Relaxed structures from a DFT study of Sn on Si's site in HfSiO4 (I41/amd)

They can include metastable forms and reference structures, such as a clean host or a free molecule. Learned potentials proposed many of the starting structures, and made any amorphous part.

A periodic cell (Hf16O64Si15Sn, charge +2), relaxed in HSE06:
96
Lattice="6.5812 -6.5812 5.9708 6.5812 6.5812 5.9708 -6.5812 -6.5812 5.9708" pbc="T T T"
O 1.183 -1.6 2.636
O -1.233 -1.758 2.665
Si -0.019 -1.644 3.737
Hf 3.459 1.574 3.894
O 3.271 -2.894 4.128
O 3.276 -0.479 4.155
O 0.004 -2.875 4.8
O -0.021 -0.468 4.85
Hf 0.022 -4.929 5.215
Si 3.232 -1.689 5.216
O 4.461 -5.03 5.551
O -2.229 -4.937 5.592
O 2.066 -4.941 5.633
O 4.617 1.611 5.692
O 2.168 1.587 5.777
O -4.856 -5.074 6.155
O 2.047 -1.694 6.322
O 4.452 -1.592 6.26
Hf 6.486 -1.508 6.549
Si 3.299 -4.96 6.692
Hf -0.012 -1.645 6.729
Si -3.311 -5.039 6.759
O 6.211 -3.527 6.79
Si 3.401 1.619 6.771
Hf 6.552 4.859 6.775
O -0.022 -6.124 7.075
O -0.018 -3.715 7.11
O 6.674 0.456 7.133
O 6.627 2.861 7.116
O 3.286 -6.165 7.774
O -3.486 -3.771 7.804
O 3.347 -3.742 7.761
O 3.39 0.412 7.84
O 3.395 2.849 7.816
O -3.169 -6.181 7.866
Sn 7.458 -4.251 7.993
O 6.097 -5.813 8.057
Hf -3.292 -8.261 8.197
Hf 3.281 -8.229 8.194
Si 0.046 -4.927 8.175
Hf 3.266 -1.671 8.21
Si 6.623 1.654 8.206
O -1.221 -8.169 8.54
O 1.216 -8.124 8.538
O 7.728 -2.04 8.593
O 5.339 -1.566 8.586
O -1.216 -1.583 8.662
O 1.193 -1.583 8.67
O 5.481 -5.143 9.198
O 1.269 -4.924 9.242
O -1.139 -4.876 9.277
O 5.413 1.644 9.284
O 7.818 1.661 9.282
Si -0.001 -8.124 9.584
Hf 3.35 -4.97 9.644
O 8.02 -4.952 9.623
Hf 3.367 1.631 9.621
Si 6.513 -1.697 9.677
Hf 9.854 1.624 9.658
Si -0.008 -1.549 9.763
O 3.187 -9.495 10.145
O 3.303 -7.055 10.108
O 3.295 -2.861 10.088
O 9.974 -2.884 10.116
O 9.792 -0.469 10.068
O 3.214 -0.407 10.151
O 0.006 -9.36 10.594
O -0.019 -6.937 10.699
O 6.64 -0.455 10.711
O 6.465 -2.907 10.751
O 0.007 -2.802 10.805
O -0.035 -0.367 10.916
Hf -0.14 -11.374 11.042
Si 3.253 -8.262 11.198
Hf 6.668 -4.989 11.224
Hf 0.105 -4.873 11.152
Si 3.257 -1.656 11.185
Si 9.88 -1.667 11.177
O 4.558 -4.952 11.541
O 2.136 -4.939 11.563
O 8.661 -1.705 12.235
O 4.484 -1.646 12.238
O 4.465 -8.298 12.296
O 2.033 -8.227 12.272
O 2.054 -1.643 12.288
O 11.086 -1.609 12.272
Si 3.354 -4.95 12.635
Hf 6.573 -1.645 12.625
O 6.623 -6.148 13.115
O 6.652 -3.71 13.096
O 3.302 -6.166 13.722
O 3.321 -3.748 13.725
Hf 3.324 -8.212 14.183
Si 6.648 -4.918 14.161
O 5.379 -4.918 15.183
O 7.824 -4.931 15.301

A periodic cell (Hf16O64Si15Sn, charge +2), relaxed in DD-RSH-CAM:
96
Lattice="6.5812 -6.5812 5.9708 6.5812 6.5812 5.9708 -6.5812 -6.5812 5.9708" pbc="T T T"
O 1.175 -1.603 2.63
O -1.221 -1.744 2.656
Si -0.018 -1.641 3.731
Hf 3.452 1.576 3.898
O 3.272 -2.882 4.128
O 3.28 -0.483 4.159
O 0.005 -2.866 4.791
O -0.016 -0.473 4.844
Hf 0.031 -4.929 5.216
Si 3.237 -1.686 5.215
O 4.46 -5.014 5.555
O -2.262 -4.94 5.602
O 2.078 -4.94 5.636
O 4.607 1.612 5.692
O 2.179 1.588 5.781
O -4.87 -5.066 6.186
O 2.058 -1.691 6.318
O 4.45 -1.598 6.258
Hf 6.487 -1.512 6.542
Si 3.304 -4.957 6.694
Hf -0.008 -1.647 6.722
Si -3.331 -5.036 6.772
O 6.254 -3.517 6.776
Si 3.402 1.62 6.773
Hf 6.557 4.831 6.76
O -0.02 -6.113 7.075
O -0.017 -3.722 7.109
O 6.663 0.454 7.134
O 6.624 2.84 7.118
O 3.291 -6.155 7.774
O -3.51 -3.777 7.811
O 3.345 -3.749 7.763
O 3.394 0.421 7.84
O 3.397 2.84 7.817
O -3.184 -6.174 7.87
Sn 7.453 -4.248 8.004
O 6.098 -5.773 8.085
Hf -3.291 -8.257 8.192
Hf 3.286 -8.224 8.193
Si 0.039 -4.926 8.175
Hf 3.27 -1.673 8.214
Si 6.621 1.644 8.207
O -1.212 -8.166 8.536
O 1.211 -8.13 8.535
O 7.719 -2.05 8.599
O 5.347 -1.575 8.591
O -1.207 -1.59 8.658
O 1.188 -1.589 8.665
O 5.485 -5.114 9.218
O 1.254 -4.926 9.24
O -1.139 -4.883 9.275
O 5.422 1.64 9.287
O 7.812 1.652 9.278
Si 0 -8.127 9.577
O 8.026 -4.928 9.631
Hf 3.373 1.631 9.62
Hf 3.34 -4.97 9.651
Si 6.514 -1.701 9.678
Hf 9.851 1.627 9.66
Si -0.006 -1.561 9.755
O 3.197 -9.486 10.142
O 3.303 -7.062 10.109
O 3.292 -2.852 10.091
O 9.972 -2.875 10.12
O 9.804 -0.476 10.07
O 3.22 -0.416 10.148
O 0 -9.355 10.583
O -0.017 -6.951 10.694
O 6.635 -0.466 10.709
O 6.474 -2.899 10.754
O 0.009 -2.806 10.795
O -0.035 -0.382 10.898
Hf -0.138 -11.371 11.038
Hf 0.101 -4.884 11.148
Si 3.255 -8.263 11.196
Hf 6.666 -4.988 11.227
Si 3.26 -1.653 11.184
Si 9.882 -1.665 11.178
O 4.544 -4.953 11.554
O 2.136 -4.941 11.57
O 8.671 -1.699 12.233
O 4.477 -1.646 12.236
O 4.458 -8.294 12.293
O 2.041 -8.227 12.266
O 2.064 -1.649 12.281
O 11.082 -1.618 12.268
Si 3.346 -4.951 12.641
Hf 6.573 -1.643 12.623
O 6.623 -6.142 13.113
O 6.649 -3.719 13.096
O 3.3 -6.159 13.726
O 3.317 -3.756 13.727
Hf 3.327 -8.213 14.181
Si 6.643 -4.921 14.157
O 5.388 -4.918 15.184
O 7.814 -4.927 15.291

A periodic cell (Hf16O64Si15Sn, charge -1, net moment 1 μB), relaxed in DD-RSH-CAM:
96
Lattice="6.5812 -6.5812 5.9708 6.5812 6.5812 5.9708 -6.5812 -6.5812 5.9708" pbc="T T T"
O -1.199 -1.613 2.653
O 1.21 -1.606 2.684
Si -0.009 -1.644 3.741
O 1.363 1.256 3.712
Hf 3.335 1.621 3.837
O 3.373 -0.465 4.147
O 3.294 -2.864 4.165
O -0.005 -2.881 4.787
O -0.083 -0.51 4.889
Hf -0.013 -4.948 5.224
Si 3.288 -1.648 5.224
O 4.425 -5.023 5.56
O -4.513 -4.893 5.649
O -2.103 -4.934 5.658
O 2.054 -4.942 5.662
O 4.531 1.648 5.681
O 2.118 1.697 5.816
O 2.073 -1.643 6.285
O 4.472 -1.561 6.301
Hf 6.559 -1.6 6.61
Si -3.313 -4.937 6.735
Si 3.291 -4.946 6.707
O 6.189 -3.572 6.731
Hf -0.015 -1.676 6.713
Hf 6.582 4.995 6.687
Si 3.353 1.661 6.796
O 6.565 -6.157 6.945
O -0.006 -6.139 7.116
O -0.009 -3.744 7.126
O 6.572 0.47 7.13
O 6.588 2.877 7.152
O -3.303 -6.156 7.784
O 3.321 -6.135 7.796
O -3.307 -3.747 7.829
O 3.331 -3.726 7.764
O 3.344 0.446 7.852
O 3.378 2.87 7.855
Hf -3.292 -8.219 8.212
Hf 3.31 -8.207 8.21
Si 0.019 -4.945 8.206
Sn 6.834 -4.675 8.211
Hf 3.3 -1.647 8.207
Si 6.572 1.665 8.213
O -1.199 -8.174 8.568
O 1.225 -8.136 8.562
O -1.215 -1.686 8.611
O 1.207 -1.682 8.6
O 5.362 -1.661 8.634
O 7.772 -1.657 8.59
O -1.176 -4.944 9.289
O 1.23 -4.929 9.267
O 5.377 1.64 9.303
O 7.773 1.636 9.293
O 5.357 -4.957 9.477
Si 0.018 -8.163 9.622
Hf 3.347 -4.936 9.735
Si 0 -1.669 9.669
Si 6.581 -1.668 9.684
Hf 9.842 1.63 9.705
Hf 3.29 1.653 9.735
O 3.291 -9.421 10.123
O 3.286 -7.018 10.135
O 3.277 -2.85 10.115
O 9.868 -2.867 10.133
O 9.847 -0.467 10.1
O 3.272 -0.44 10.138
O 0.058 -9.399 10.601
O 0.002 -6.986 10.738
O -0.005 -0.449 10.694
O 0.006 -2.854 10.765
O 6.625 -2.868 10.77
O 6.582 -0.459 10.762
Hf -0.056 -11.501 11.114
Si 3.282 -8.227 11.198
Hf 0.029 -4.906 11.195
Si 3.284 -1.653 11.195
Si 9.873 -1.654 11.192
Hf 6.597 -4.994 11.275
O 2.081 -4.93 11.626
O 4.488 -4.94 11.698
O 4.47 -8.253 12.289
O 2.07 -8.231 12.257
O 2.086 -1.658 12.274
O 4.496 -1.666 12.253
O 8.678 -1.645 12.267
O 11.081 -1.649 12.257
Si 3.266 -4.936 12.722
Hf 6.588 -1.646 12.655
O 6.578 -6.16 13.138
O 6.58 -3.718 13.127
O 3.25 -6.152 13.78
O 3.252 -3.729 13.79
Hf 3.274 -8.244 14.18
Si 6.585 -4.932 14.18
O 5.357 -4.938 15.223
O 7.8 -4.94 15.233
